Monoclinic Mg6IrRh2Cu3 from first principles

This crystal was modelled from Mg2RhCu (P4/mmm) by replacing 33.3% of the Rh by Ir in an ordered pattern.

We optimised the atoms and lattice with plane-wave PBEsol in our DFT code, keeping the symmetry. For comparison we relaxed it with the hybrid HSE06 (our DFT code) and the machine-learned potential PET-OMAD-S.

Computing times, on virtual CPUs of a shared AMD EPYC server
Method | k-points | One run
PBEsol (our DFT code) | 9×9×7 | 95 s on 2 CPUs
r2SCAN (our DFT code) | 9×9×7 | 2.4 min on 2 CPUs
HSE06 (our DFT code) | 9×9×7 | 84 s on 16 CPUs
PET-OMAD-S | n/a | under 1 s on 1 CPU
One run is the wall time to compute the 12-atom cell from scratch, at fixed geometry with those k-points, plus any analysis of its bands, orbitals and charges, which differs between methods.

PBEsol: This metal's shear constants change too much with the k-mesh or smearing to give. HSE06 tends to make a metal's bands too wide and its moments too large, so a GGA is often nearer to measurement. The density of states is a broadened average over interpolated bands, and can be 20% or more from the value at the Fermi level itself. The k-mesh alone changes the proportions of a cell here by 12.6%, so axial ratios and single lattice constants are uncertain by about that much.

The crystal is monoclinic (C2/m). Its primitive cell in extended XYZ format, in Å:
12
Lattice="4.3203 0.0547 3.1555 0.0547 4.3203 3.1555 -4.375 -4.375 3.1554" pbc="T T T"
Mg 0.027 2.16 1.578
Mg 0.033 2.159 4.739
Mg -0.033 -2.159 4.727
Mg 2.16 0.027 1.578
Mg 2.159 0.033 4.739
Mg -2.159 -0.033 4.727
Cu -2.204 -2.204 3.144
Cu 2.188 2.188 3.155
Cu 2.204 2.204 6.323
Ir 0 0 0
Rh -0.002 -0.002 3.158
Rh 0.002 0.002 6.308

Formation energy (eV/atom): PBEsol gives −0.248, HSE06 gives −0.381, PET-OMAD-S gives −0.259
Volume per atom (Å³): PBEsol gives 14.72, HSE06 gives 14.99, PET-OMAD-S gives 14.72
Bulk modulus (GPa): PET-OMAD-S gives 102
Density of states within 0.4 eV of E_F (states/eV per atom): PBEsol gives 0.34, HSE06 gives 0.26

It has no band gap in PBEsol. It has none in HSE06 either. VdW-DF2 in the program VASP disagrees on the volume per atom, giving 16.08 Å³.

At 0 K, PET-OMAD-S finds no imaginary vibration in a supercell of 48 atoms.